Relaxed structures: Ni3B

In Ni3B, a fraction x of the Ni atoms was replaced by Co. Every composition used one cell of 16 atoms with 12 of these sites, and the atoms and the lattice relaxed.

Ni3B (I-42m), relaxed in r2SCAN:
{"group": "I-42m", "cell": {"a": 8.335, "c": 4.171}, "sites": [["B", "8g", 0, 0.2882, 0.5], ["Ni", "8f", 0, 0.3586, 0], ["Ni", "8i", 0.096, 0.096, 0.2418], ["Ni", "8i", 0.2006, 0.2006, 0.7205]]}

CoNi2B (P1), spin-polarized, relaxed in PBEsol (doubtful: the cells may differ in a second way, such as a distortion that only some of them made, so their differences needn't come from the stated change):
16
Lattice="-4.172 4.1558 2.0713 4.1651 -4.1631 2.0722 4.1708 4.1619 -2.086" pbc="T T T"
Co 4.189 2.962 -1.066
B 2.443 4.108 -1.034
Ni 1.706 5.818 -0.127
Ni 4.97 0.796 -0.039
Ni 0.781 3.351 0.021
Ni 2.525 1.68 0.114
B 1.738 0.011 1.034
Ni -0.024 1.174 1.026
B 4.18 2.442 1.026
Co 2.978 4.141 1.027
Ni 2.488 -1.643 1.959
Co -0.809 3.385 2.035
Co 3.378 0.795 2.112
Ni 1.656 2.462 2.186
Ni 1.176 0.024 3.108
B -0.066 1.729 3.079

Co5Ni7B4 (P1), spin-polarized, relaxed in PBEsol (doubtful: the cells may differ in a second way, such as a distortion that only some of them made, so their differences needn't come from the stated change):
16
Lattice="-4.1692 4.1645 2.0597 4.1751 -4.1654 2.073 4.1623 4.1585 -2.0614" pbc="T T T"
B 2.436 4.372 -1.07
Co 3.999 2.982 -0.964
Ni 1.543 5.954 -0.069
Ni 4.923 0.864 -0.008
Ni 0.869 3.421 0.024
Ni 2.391 1.52 0.068
B 1.744 -0.248 0.985
Co 2.965 4.336 0.997
Ni 0.167 1.16 1.077
B 3.909 2.44 1.094
Co 2.623 -1.77 1.995
Ni -0.727 3.291 2.029
Co 3.321 0.737 2.097
Co 1.821 2.587 2.135
Ni 1.15 -0.141 3.041
B 0.21 1.755 3.141

Co5NiB2 (C2), spin-polarized, relaxed in PBEsol:
{"group": "C2", "cell": {"a": 9.259, "b": 8.292, "c": 4.153, "beta": 116.32}, "sites": [["B", "2a", 0, 0.2071, 0], ["B", "2a", 0, 0.7903, 0], ["B", "4c", 0.2086, 0.0003, 0.7093], ["Co", "2b", 0, 0.1415, 0.5], ["Co", "2b", 0, 0.855, 0.5], ["Co", "4c", 0.0944, 0.4051, 0.8329], ["Co", "4c", 0.0968, 0.5966, 0.3637], ["Co", "4c", 0.1435, 0.9987, 0.1417], ["Co", "4c", 0.2013, 0.702, 0.9786], ["Ni", "4c", 0.1992, 0.3004, 0.4217]]}

Co3B (I-42m), spin-polarized, relaxed in r2SCAN:
{"group": "I-42m", "cell": {"a": 8.353, "c": 4.214}, "sites": [["B", "8g", 0, 0.2886, 0.5], ["Co", "8f", 0, 0.3584, 0], ["Co", "8i", 0.0968, 0.0968, 0.2351], ["Co", "8i", 0.2016, 0.2016, 0.7272]]}
